Relaxed structures: SrIrZn2

Films of SrIrZn2 with (10-10) faces were cut to different thicknesses. Each has the bulk's composition, and bare surfaces. Indices refer to the conventional cell of the ordered crystal (P63/mmc). The in-plane lattice was held at the bulk's, and all atoms relaxed.

The (10-10) surface of SrIrZn2 (P63/mmc), 3.7 Å film, relaxed in r2SCAN:
8
Lattice="4.305 0 0 0 10.7323 0 0 0 15.4785" pbc="T T F"
Zn 0 5.548 6.427
Zn 0 10.551 6.427
Sr 0 2.683 7.374
Ir 2.152 0 7.739
Ir 2.152 5.366 7.739
Sr 0 8.049 8.105
Zn 0 0.182 9.052
Zn 0 5.184 9.052

The (10-10) surface of SrIrZn2 (P63/mmc), 3.7 Å film, relaxed in PBEsol:
8
Lattice="4.2877 0 0 0 10.5525 0 0 0 15.4785" pbc="T T F"
Zn 0 5.52 6.432
Zn 0 10.309 6.432
Sr 0 2.638 7.26
Ir 2.144 0 7.739
Ir 2.144 5.276 7.739
Sr 0 7.914 8.218
Zn 0 0.244 9.046
Zn 0 5.033 9.046

The (10-10) surface of SrIrZn2 (P63/mmc), 7.4 Å film, relaxed in r2SCAN:
16
Lattice="4.305 0 0 0 10.7323 0 0 0 19.1961" pbc="T T F"
Zn 0 5.767 6.594
Zn 0 10.331 6.594
Sr 0 2.683 6.719
Ir 2.152 0.296 7.745
Ir 2.152 5.07 7.745
Sr 0 8.049 8.881
Zn 0 0.528 9.085
Zn 0 4.838 9.085
Zn 2.152 5.894 10.111
Zn 2.152 10.205 10.111
Sr 2.152 2.683 10.315
Ir 0 5.662 11.452
Ir 0 10.436 11.452
Sr 2.152 8.049 12.477
Zn 2.152 0.401 12.602
Zn 2.152 4.965 12.602

The (10-10) surface of SrIrZn2 (P63/mmc), 7.4 Å film, relaxed in PBEsol:
16
Lattice="4.2877 0 0 0 10.5525 0 0 0 19.1961" pbc="T T F"
Zn 0 5.705 6.606
Zn 0 10.124 6.606
Sr 0 2.638 6.735
Ir 2.144 0.302 7.749
Ir 2.144 4.974 7.749
Sr 0 7.914 8.924
Zn 0 0.533 9.087
Zn 0 4.743 9.087
Zn 2.144 5.809 10.109
Zn 2.144 10.02 10.109
Sr 2.144 2.638 10.272
Ir 0 5.578 11.447
Ir 0 10.25 11.447
Sr 2.144 7.914 12.461
Zn 2.144 0.428 12.59
Zn 2.144 4.848 12.59

The (10-10) surface of SrIrZn2 (P63/mmc), 11.2 Å film, relaxed in r2SCAN:
24
Lattice="4.305 0 0 0 10.7323 0 0 0 22.9138" pbc="T T F"
Zn 0 5.82 6.581
Zn 0 10.279 6.581
Sr 0 2.683 6.676
Ir 2.152 0.246 7.702
Ir 2.152 5.12 7.702
Sr 0 8.049 8.894
Zn 0 0.545 9.008
Zn 0 4.821 9.008
Zn 2.152 5.821 10.158
Zn 2.152 10.278 10.158
Sr 2.152 2.683 10.295
Ir 0 0 11.457
Ir 0 5.366 11.457
Sr 2.152 8.049 12.619
Zn 2.152 0.454 12.756
Zn 2.152 4.912 12.756
Zn 0 5.911 13.906
Zn 0 10.187 13.906
Sr 0 2.683 14.02
Ir 2.152 5.613 15.211
Ir 2.152 10.486 15.211
Sr 0 8.049 16.238
Zn 0 0.453 16.333
Zn 0 4.913 16.333

The (10-10) surface of SrIrZn2 (P63/mmc), 11.2 Å film, relaxed in PBEsol:
24
Lattice="4.2877 0 0 0 10.5525 0 0 0 22.9138" pbc="T T F"
Zn 0 5.764 6.609
Zn 0 10.064 6.609
Sr 0 2.638 6.697
Ir 2.144 0.257 7.716
Ir 2.144 5.019 7.716
Zn 0 0.56 9.016
Zn 0 4.716 9.016
Sr 0 7.914 8.965
Zn 2.144 5.736 10.163
Zn 2.144 10.092 10.163
Sr 2.144 2.638 10.289
Ir 0 0 11.457
Ir 0 5.276 11.457
Sr 2.144 7.914 12.624
Zn 2.144 0.46 12.751
Zn 2.144 4.816 12.751
Sr 0 2.638 13.949
Zn 0 5.836 13.897
Zn 0 9.993 13.897
Ir 2.144 5.533 15.198
Ir 2.144 10.295 15.198
Sr 0 7.914 16.217
Zn 0 0.488 16.305
Zn 0 4.788 16.305
